Relaxed structures: CoNiInSb

Films of CoNiInSb with (100) faces were cut to different thicknesses. Each has the bulk's composition, and bare surfaces. Indices refer to the conventional cell of the ordered crystal (P21). The in-plane lattice was held at the bulk's, and all atoms relaxed.

The (100) surface of CoNiInSb (P21), 4.9 Å film, spin-polarized, relaxed in r2SCAN:
8
Lattice="4.985 0 0 0 5.1736 0 0 0 16.9741" pbc="T T F"
Sb 1.87 3.498 6.307
Ni 4.327 4.006 6.978
In 0.589 0.962 7.658
Co 3.184 2.279 8.197
Co 0.692 3.352 8.777
In 3.081 4.669 9.317
Ni 1.835 1.625 9.996
Sb 4.362 2.133 10.667

The (100) surface of CoNiInSb (P21), 4.9 Å film, spin-polarized, relaxed in PBEsol:
8
Lattice="4.9623 0 0 0 5.1303 0 0 0 16.9741" pbc="T T F"
Sb 1.889 3.452 6.373
Ni 4.354 3.903 6.906
In 0.544 0.932 7.745
Co 3.138 2.274 8.227
Co 0.657 3.31 8.747
In 3.025 4.652 9.229
Ni 1.872 1.681 10.069
Sb 4.37 2.132 10.601

The (100) surface of CoNiInSb (P21), 9.7 Å film, relaxed in r2SCAN:
16
Lattice="4.985 0 0 0 5.1736 0 0 0 21.8305" pbc="T T F"
Sb 2.031 3.383 6.29
Ni 4.623 3.75 6.932
In 0.59 1.069 7.623
Co 3.101 2.233 8.235
In 3.17 4.803 8.764
Co 0.672 3.301 9.086
Ni 1.665 1.212 10.302
Sb 4.088 2.064 10.547
Sb 1.595 4.024 11.283
Ni 4.157 4.876 11.528
Co 3.164 2.787 12.744
In 0.677 1.285 13.066
Co 0.608 3.855 13.595
In 3.083 5.019 14.207
Ni 2.131 2.337 14.898
Sb 4.524 2.705 15.54

The (100) surface of CoNiInSb (P21), 9.7 Å film, relaxed in PBEsol:
16
Lattice="4.9623 0 0 0 5.1303 0 0 0 21.8305" pbc="T T F"
Sb 2.01 3.393 6.329
Ni 4.575 3.725 6.933
In 0.594 1.056 7.649
Co 3.082 2.212 8.244
In 3.173 4.763 8.8
Co 0.683 3.303 9.08
Ni 1.656 1.211 10.319
Sb 4.076 2.064 10.54
Sb 1.594 3.973 11.29
Ni 4.137 4.826 11.512
Co 3.164 2.734 12.75
In 0.692 1.274 13.031
Co 0.601 3.825 13.586
In 3.075 4.981 14.181
Ni 2.094 2.312 14.898
Sb 4.491 2.644 15.501

The (100) surface of CoNiInSb (P21), 19.4 Å film, relaxed in r2SCAN:
32
Lattice="4.985 0 0 0 5.1736 0 0 0 31.5431" pbc="T T F"
Sb 1.968 3.306 6.281
Ni 4.571 3.647 6.951
In 0.482 1.05 7.613
Co 2.975 2.146 8.244
In 3.1 4.731 8.724
Co 0.655 3.335 9.168
Ni 1.514 1.092 10.196
Sb 4.033 1.989 10.508
Ni 4.302 4.741 11.295
Sb 1.696 3.958 11.364
Co 3.276 2.63 12.846
In 0.901 1.399 12.896
In 3.41 5.138 13.715
Co 0.824 3.92 13.904
Ni 1.902 1.696 15.291
Sb 4.269 2.556 15.323
Sb 1.776 4.446 16.22
Ni 4.395 0.133 16.253
Co 3.316 3.082 17.639
In 0.918 1.864 17.828
In 3.394 0.43 18.647
Co 0.784 4.372 18.698
Ni 1.81 2.261 20.248
Sb 4.189 3.044 20.179
Sb 1.541 5.013 21.035
Ni 4.007 0.736 21.347
Co 3.147 3.668 22.375
In 0.607 2.271 22.819
Co 0.483 4.856 23.299
In 2.974 0.779 23.93
Ni 2.079 3.355 24.592
Sb 4.461 3.696 25.262

The (100) surface of CoNiInSb (P21), 19.4 Å film, relaxed in PBEsol:
32
Lattice="4.9623 0 0 0 5.1303 0 0 0 31.5431" pbc="T T F"
Sb 1.949 3.311 6.331
Ni 4.526 3.62 6.974
In 0.47 1.04 7.639
Co 2.947 2.131 8.279
In 3.093 4.694 8.769
Co 0.649 3.329 9.182
Ni 1.486 1.085 10.21
Sb 4.006 1.981 10.533
Ni 4.287 4.689 11.308
Sb 1.693 3.916 11.381
In 0.906 1.388 12.904
Co 3.279 2.617 12.876
In 3.405 5.109 13.721
Co 0.836 3.897 13.899
Ni 1.901 1.689 15.294
Sb 4.266 2.546 15.332
Ni 4.382 0.124 16.25
Sb 1.784 4.398 16.212
Co 3.317 3.047 17.644
In 0.924 1.835 17.823
In 3.387 0.425 18.639
Co 0.798 4.326 18.667
Ni 1.805 2.255 20.235
Sb 4.174 3.027 20.162
Sb 1.525 4.963 21.01
Ni 3.967 0.728 21.333
Co 3.13 3.615 22.361
In 0.612 2.25 22.774
Co 0.466 4.812 23.264
In 2.951 0.773 23.904
Ni 2.045 3.324 24.57
Sb 4.43 3.632 25.212
